Computed properties of HfSnGe2O8 (Immm)

HfSnGe2O8 was modelled from SnGeO4 (Cmmm; itself made from SnO2 by substitution) by replacing 50% of the Sn by Si in an ordered pattern, then replacing Si by Hf.

How was it computed?
GPAW relaxed the cell in PBEsol, with GPAW's PBE PAW data sets, plane waves to 800 eV, Gaussian smearing of 0.02 eV. That geometry also served for the hybrid HSE06 (our DFT code). A copy was also relaxed with the machine-learned potential MACE-MPA-0.

Computing times, on virtual CPUs of a shared Intel Xeon (Granite Rapids) server
Method | k-points | One run
PBEsol (GPAW) | 6×6×6 | not given
r2SCAN (our DFT code) | 6×6×6 | 39 s on 1 CPU
HSE06 (our DFT code) | 4×4×4 | 4.2 min on 1 CPU
MACE-MPA-0 | n/a | under 1 s on 1 CPU
One run is the wall time to compute the 12-atom cell from scratch, at fixed geometry with those k-points, plus any analysis of its bands, orbitals and charges, which differs between methods.

Where are the atoms?
data_HfSnGe2O8
_symmetry_space_group_name_H-M 'Immm'
_symmetry_Int_Tables_number 71
_cell_length_a 6.105
_cell_length_b 6.505
_cell_length_c 6.604
_cell_angle_alpha 90
_cell_angle_beta 90
_cell_angle_gamma 90
loop_
_atom_site_label
_atom_site_fract_x
_atom_site_fract_y
_atom_site_fract_z
O1 0.5 0 0.1844
O2 0 0 0.1837
O3 0.2508 0.2904 0
Ge1 0.2532 0 0
Hf1 0 0.5 0
Sn1 0 0 0.5

Hf has 6 O at 2.05 to 2.08 Å; Sn has 6 O at 2.04 to 2.09 Å; Ge has 6 O at 1.89 to 1.96 Å.

What does the calculation predict?
Property | PBEsol | HSE06 | MACE-MPA-0
Band gap (eV) | 1.58 | 3.43 | n/a
Formation energy (eV/atom) | −2.128 | n/a | −2.209
Volume per atom (Å³) | 10.93 | n/a | 11.16
Bulk modulus (GPa) | n/a | n/a | 195

In PBEsol the gap is direct; the valence edge is mainly O p; the conduction edge is mainly O s and Ge s.

What is known of its stability?
At 0 K, PBEsol in our DFT code finds no imaginary vibration at the zone centre.